Computed properties of CsCuH4SO5 (Cm)

This crystal was derived from CsLiH4SO5 (Cm) by replacing Li by Cu.

Method
Structure relaxed by PBE in the program VASP. Relaxed separately: the machine-learned potential MACE-MPA-0.

Computing times, on virtual CPUs of a shared server
Method | k-points | One run
PBE (VASP) | 5×5×6 | 4.8 min on 1 CPU
MACE-MPA-0 | n/a | under 1 s on 1 CPU
One run is the wall time to compute the 12-atom cell from scratch, at fixed geometry with those k-points, plus any analysis of its bands, orbitals and charges, which differs between methods.

The formation energy's elemental references include the S8 molecule.

Properties
Method | Band gap (eV) | Formation energy (eV/atom) | Volume per atom (Å³) | Harmonic-mean electron mass (m_e)
PBE | 2.43 | −1.113 | 13.60 | 1.061
MACE-MPA-0 | n/a | −1.264 | 13.97 | n/a

In PBE the gap is indirect; the valence edge is mainly Cu d.

Stability
At 0 K, MACE-MPA-0 finds it unstable, with imaginary vibration at the zone centre (down to 68i cm⁻¹).

Structure
The crystal is monoclinic (Cm). Its primitive cell in POSCAR format:
CsCuH4SO5
1.0
-2.9343 -6.2079 -0.0271
2.9343 -6.2079 -0.0271
0 1.5234 4.4857
H Cu O S Cs
4 1 5 1 1
Direct
0.3645 0.0985 0.8053
0.0985 0.3645 0.8053
0.5415 0.5415 0.3892
0.5504 0.5504 0.7467
0.3327 0.3327 0.461
0.4982 0.4982 0.5347
0.5671 0.9865 0.1184
0.9865 0.5671 0.1184
0.2144 0.2144 0.6631
0.6046 0.6046 0.122
0.7372 0.7372 0.2574
0.9955 0.9955 0.0021